Mg2SnGeAs2P2 (C2)

Mg2SnGeAs2P2 was modelled from Mg2SnGeP4 (I-4) by replacing 50% of the P by As in an ordered pattern.

How was it computed?
Structure relaxed by r2SCAN in our DFT code. Also run on that structure: the hybrid HSE06 (VASP). Relaxed separately: PBEsol (our DFT code).

Computing times, on virtual CPUs of a shared AMD EPYC server
Method | k-points | One run
r2SCAN (our DFT code) | 6×6×6 | 1.9 min on 1 CPU
PBEsol (our DFT code) | 6×6×6 | 88 s on 1 CPU
mBJ (VASP) | 6×6×6 | not given
SCAN+rVV10 (VASP) | 6×6×6 | not given
HSE06 (VASP) | 3×3×3 | not given
One run is the wall time to compute the 8-atom cell from scratch, at fixed geometry with those k-points, plus any analysis of its bands, orbitals and charges, which differs between methods.

The formation energy's elemental references include orthorhombic P.

Where are the atoms?
The crystal is monoclinic (C2). Its primitive cell in POSCAR format:
Mg2SnGeAs2P2
1.0
-2.9463 2.9834 5.6581
2.9463 -2.9834 5.6581
2.9361 2.9732 -5.6581
Mg P As Ge Sn
2 2 2 1 1
Direct
0.0088 0.0088 0
0.2431 0.7431 0.5
0.4018 0.8949 0.0355
0.8594 0.3663 0.9645
0.1035 0.1269 0.4922
0.6347 0.6113 0.5078
0.7471 0.2471 0.5
0.5017 0.5017 0

What does the calculation predict?
Property | r2SCAN | HSE06 | PBEsol
Band gap (eV) | 1.55 | 1.87 | 1.04
Formation energy (eV/atom) | −0.392 | n/a | −0.268
Volume per atom (Å³) | 24.78 | n/a | 24.64
Mean static permittivity | 11.4 | n/a | n/a
Bulk modulus (GPa) | n/a | n/a | 59
Harmonic-mean electron mass (m_e) | 0.144 | n/a | 0.102

In r2SCAN the gap is direct; the valence edge is mainly P p and As p. The hybrid M05 in the program VASP has no result, as it failed a test of convergence.

What is known of its stability?
At 0 K, r2SCAN finds no imaginary vibration at the zone centre. Its r2SCAN energy of mixing from Mg2SnGeP4 and Mg2SnGeAs4 in the I-4 structure is +4 meV/atom.